Crystal record: Li8WSe3O16 (P2)

Li8WSe3O16 was modelled from Li2TeO4 (P4122) by replacing 75% of the Te by Se in an ordered pattern, then replacing Te by W.

HSE06: hybrid DFT (VASP), gave the structure
G0W0@r2SCAN: many-body GW (VASP), at the HSE06 geometry

Computing times, on virtual CPUs of a shared AMD EPYC server
Method | k-points | One run
HSE06 (VASP) | 2×2×2 | 7.1 min on 12 CPUs
r2SCAN (VASP) | 3×3×3 | 3.3 min on 2 CPUs
mBJ (VASP) | 3×3×3 | 31 min on 1 CPU
DSH (VASP) | 2×2×2 | 4.8 min on 16 CPUs
G0W0@r2SCAN (VASP) | 2×2×2 | 15 min on 16 CPUs
evGW0@PBEsol (VASP) | 2×2×1 | 5.6 min on 12 CPUs
One run is the wall time to compute the 28-atom cell from scratch, at fixed geometry with those k-points, plus any analysis of its bands, orbitals and charges, which differs between methods. One run of DSH (VASP) leaves out the run for its permittivity. Semilocal runs correct the energies, forces and stresses of HSE06 (VASP) for a coarse k-mesh, and a single run's time leaves them out.

The G0W0@r2SCAN gap is rough, as its basis and k-mesh aren't fully converged. Spin-orbit coupling is left out of the properties listed below, though the crystal holds W. Optical values are for the mean permittivity over polarisations, from direct transitions, broadened by 0.1 eV or more, and lack excitons, local fields and phonons. They have a k-mesh of their own, which can leave them a few per cent off. For G0W0@r2SCAN they come from the transitions of r2SCAN, all moved by the difference between the direct gaps, which can jump by a few tenths of an eV where that gap changes its k-point or its bands. For HSE06 they come from its own bands, often on a coarser mesh. The onset of absorption is not the band gap. In tests on known crystals, it was typically 23% too low in PBEsol and 8% too low in r2SCAN, but 9% too high with the hybrid HSE06. The HSE06 k-mesh is coarse, which can put its gap about 0.1 eV off.

The crystal is monoclinic, P2 (No. 3), with a = 5.888 Å, b = 5.890 Å, c = 8.023 Å, β = 90.6°. Its sites are Li 2e (0.269, 0.761, 0.130), 2e (0.252, 0.255, 0.379), 2e (0.718, 0.497, 0.275), 1c (1/2, 0.247, 0), 1d (1/2, 0.744, 1/2); O 2e (0.217, 0.983, 0.521), 2e (0.020, 0.211, 0.764), 2e (0.769, 0.005, 0.033), 2e (0.233, 0.462, 0.028), 2e (0.551, 0.215, 0.263), 2e (0.550, 0.778, 0.251), 2e (0.217, 0.554, 0.487), 2e (0.017, 0.780, 0.726); Se 1b (0, 0.742, 1/2), 2e (0.738, 0.995, 0.252); W 1a (0, 0.276, 0).

At 0 K, PBEsol in the program VASP finds no imaginary vibration at the zone centre.

Band gap (eV): HSE06 gives 4.37, G0W0@r2SCAN gives 5.32
Formation energy (eV/atom): HSE06 gives −1.572
Volume per atom (Å³): HSE06 gives 9.94
Onset of strong absorption (10 per μm), in eV: HSE06 gives 5.01, G0W0@r2SCAN gives 5.85

In HSE06 the valence edge is mainly O p; the conduction edge is mainly O p and Se s. The self-consistent evGW0@PBEsol in the program VASP gives a band gap of 5.47 eV. PBEsol in the program VASP disagrees on the band gap, giving 2.27 eV. LDA in the program GPAW disagrees on the band gap, giving 2.41 eV. OFR2 in the program VASP has no result, as its relaxation didn't settle in 14 steps.